Relaxed structures: Nb2Mn3Ge

In Nb2Mn3Ge, a fraction x of the Ge atoms was replaced by Si. Every composition used one cell of 12 atoms with 2 of these sites, and the atoms and the lattice relaxed.

Nb2Mn3Ge (P63/mmc), spin-polarized, relaxed in HSE06 (doubtful):
{"group": "P6_3/mmc", "cell": {"a": 5.254, "c": 8.148}, "sites": [["Ge", "2a", 0, 0, 0], ["Mn", "6h", 0.1712, 0.3425, 0.75], ["Nb", "4f", "1/3", "2/3", 0.0508]]}

Nb4Mn6SiGe (P-3m1), spin-polarized, relaxed in PBEsol:
{"group": "P-3m1", "cell": {"a": 4.818, "c": 7.849}, "sites": [["Ge", "1b", 0, 0, 0.5], ["Mn", "6i", 0.173, 0.3461, 0.7529], ["Nb", "2d", "1/3", "2/3", 0.0634], ["Nb", "2d", "1/3", "2/3", 0.4347], ["Si", "1a", 0, 0, 0]]}

Nb4Mn6SiGe (P-3m1), spin-polarized, relaxed in HSE06 (doubtful):
{"group": "P-3m1", "cell": {"a": 5.199, "c": 8.199}, "sites": [["Ge", "1b", 0, 0, 0.5], ["Mn", "6i", 0.1703, 0.3407, 0.7552], ["Nb", "2d", "1/3", "2/3", 0.0559], ["Nb", "2d", "1/3", "2/3", 0.4519], ["Si", "1a", 0, 0, 0]]}

Nb2Mn3Si (P63/mmc), spin-polarized, relaxed in PBEsol:
{"group": "P6_3/mmc", "cell": {"a": 4.805, "c": 7.793}, "sites": [["Mn", "6h", 0.1719, 0.3438, 0.75], ["Nb", "4f", "1/3", "2/3", 0.0636], ["Si", "2a", 0, 0, 0]]}

Nb2Mn3Si (P63/mmc), spin-polarized, relaxed in HSE06 (doubtful):
{"group": "P6_3/mmc", "cell": {"a": 5.192, "c": 8.08}, "sites": [["Mn", "6h", 0.1694, 0.3387, 0.75], ["Nb", "4f", "1/3", "2/3", 0.0512], ["Si", "2a", 0, 0, 0]]}
